Relaxed structures: Ti6VRh5

Films of Ti6VRh5 with (010) faces were cut to different thicknesses. Each has the bulk's composition, and bare surfaces. Indices refer to the conventional cell of the ordered crystal (Cmmm). On the cubic axes of the simpler crystal in which V and Rh aren't told apart, (010) is of the type {110}. The in-plane lattice was held at the bulk's, and all atoms relaxed.

Ti6VRh5 (Cmmm), relaxed in PBEsol:
{"group": "Cmmm", "cell": {"a": 4.291, "b": 12.864, "c": 6.229}, "sites": [["Rh", "2c", 0, 0.5, 0.5], ["Rh", "4i", 0, 0.1687, 0], ["Rh", "4j", 0, 0.1674, 0.5], ["Ti", "4k", 0, 0, 0.2447], ["Ti", "8n", 0, 0.3364, 0.2466], ["V", "2b", 0, 0.5, 0]]}

The (010) surface of Ti6VRh5 (Cmmm), 6.4 Å film, relaxed in r2SCAN:
12
Lattice="6.2718 0 0 0 4.3215 0 0 0 17.3402" pbc="T T F"
Ti 1.54 0 6.51
Ti 4.732 0 6.51
Rh 3.136 2.161 6.648
Rh 0 2.161 6.666
V 0 0 8.67
Rh 3.136 0 8.67
Ti 1.579 2.161 8.67
Ti 4.693 2.161 8.67
Rh 0 2.161 10.674
Rh 3.136 2.161 10.692
Ti 1.54 0 10.83
Ti 4.732 0 10.83

The (010) surface of Ti6VRh5 (Cmmm), 6.4 Å film, relaxed in PBEsol:
12
Lattice="6.229 0 0 0 4.2908 0 0 0 17.3402" pbc="T T F"
Ti 1.53 0 6.528
Ti 4.699 0 6.528
Rh 0 2.145 6.665
Rh 3.114 2.145 6.656
V 0 0 8.67
Rh 3.114 0 8.67
Ti 1.562 2.145 8.67
Ti 4.667 2.145 8.67
Rh 0 2.145 10.675
Rh 3.114 2.145 10.684
Ti 1.53 0 10.813
Ti 4.699 0 10.813

The (010) surface of Ti6VRh5 (Cmmm), 12.9 Å film, relaxed in r2SCAN:
24
Lattice="6.2718 0 0 0 4.3215 0 0 0 23.7719" pbc="T T F"
Ti 1.546 0 6.443
Ti 4.725 0 6.443
Rh 0 2.161 6.625
Rh 3.136 2.161 6.646
Ti 1.555 2.161 8.608
Ti 4.716 2.161 8.608
V 0 0 8.68
Rh 3.136 0 8.677
Ti 1.538 0 10.754
Ti 4.734 0 10.754
Rh 0 2.161 10.835
Rh 3.136 2.161 10.838
Rh 0 0 12.937
Rh 3.136 0 12.934
Ti 1.538 2.161 13.018
Ti 4.734 2.161 13.018
V 0 2.161 15.092
Rh 3.136 2.161 15.095
Ti 1.555 0 15.164
Ti 4.716 0 15.164
Rh 0 0 17.147
Rh 3.136 0 17.126
Ti 1.546 2.161 17.329
Ti 4.725 2.161 17.329

The (010) surface of Ti6VRh5 (Cmmm), 12.9 Å film, relaxed in PBEsol:
24
Lattice="6.229 0 0 0 4.2908 0 0 0 23.7719" pbc="T T F"
Ti 1.531 0 6.495
Ti 4.698 0 6.495
Rh 0 2.145 6.645
Rh 3.114 2.145 6.675
Ti 1.54 2.145 8.637
Ti 4.688 2.145 8.637
V 0 0 8.686
Rh 3.114 0 8.688
Ti 1.529 0 10.765
Ti 4.7 0 10.765
Rh 0 2.145 10.838
Rh 3.114 2.145 10.841
Rh 0 0 12.934
Rh 3.114 0 12.931
Ti 1.529 2.145 13.007
Ti 4.7 2.145 13.007
Ti 1.54 0 15.135
Ti 4.688 0 15.135
V 0 2.145 15.086
Rh 3.114 2.145 15.084
Rh 0 0 17.127
Rh 3.114 0 17.097
Ti 1.531 2.145 17.277
Ti 4.698 2.145 17.277

The (010) surface of Ti6VRh5 (Cmmm), 19.3 Å film, relaxed in r2SCAN:
36
Lattice="6.2718 0 0 0 4.3215 0 0 0 30.2037" pbc="T T F"
Ti 1.545 0 6.421
Ti 4.726 0 6.421
Rh 0 2.161 6.606
Rh 3.136 2.161 6.63
Ti 1.554 2.161 8.588
Ti 4.718 2.161 8.588
V 0 0 8.658
Rh 3.136 0 8.652
Ti 1.538 0 10.731
Ti 4.734 0 10.731
Rh 0 2.161 10.815
Rh 3.136 2.161 10.818
Rh 0 0 12.919
Rh 3.136 0 12.936
Ti 1.546 2.161 12.979
Ti 4.726 2.161 12.979
Ti 1.539 0 15.102
Ti 4.733 0 15.102
V 0 2.161 15.102
Rh 3.136 2.161 15.102
Ti 1.546 2.161 17.225
Ti 4.726 2.161 17.225
Rh 0 0 17.284
Rh 3.136 0 17.268
Rh 0 2.161 19.388
Rh 3.136 2.161 19.386
Ti 1.538 0 19.473
Ti 4.734 0 19.473
V 0 0 21.546
Rh 3.136 0 21.551
Ti 1.554 2.161 21.615
Ti 4.718 2.161 21.615
Rh 0 2.161 23.598
Rh 3.136 2.161 23.574
Ti 1.545 0 23.783
Ti 4.726 0 23.783

The (010) surface of Ti6VRh5 (Cmmm), 19.3 Å film, relaxed in PBEsol:
36
Lattice="6.229 0 0 0 4.2908 0 0 0 30.2037" pbc="T T F"
Ti 1.53 0 6.495
Ti 4.699 0 6.495
Rh 0 2.145 6.651
Rh 3.114 2.145 6.684
Ti 1.539 2.145 8.641
Ti 4.69 2.145 8.641
V 0 0 8.69
Rh 3.114 0 8.688
Ti 1.529 0 10.766
Ti 4.7 0 10.766
Rh 0 2.145 10.843
Rh 3.114 2.145 10.84
Rh 0 0 12.935
Rh 3.114 0 12.945
Ti 1.536 2.145 12.997
Ti 4.693 2.145 12.997
Ti 1.526 0 15.102
Ti 4.703 0 15.102
V 0 2.145 15.102
Rh 3.114 2.145 15.102
Ti 1.536 2.145 17.207
Ti 4.693 2.145 17.207
Rh 0 0 17.269
Rh 3.114 0 17.259
Ti 1.529 0 19.438
Ti 4.7 0 19.438
Rh 0 2.145 19.36
Rh 3.114 2.145 19.364
V 0 0 21.514
Rh 3.114 0 21.516
Ti 1.539 2.145 21.563
Ti 4.69 2.145 21.563
Rh 3.114 2.145 23.52
Rh 0 2.145 23.553
Ti 1.53 0 23.709
Ti 4.699 0 23.709
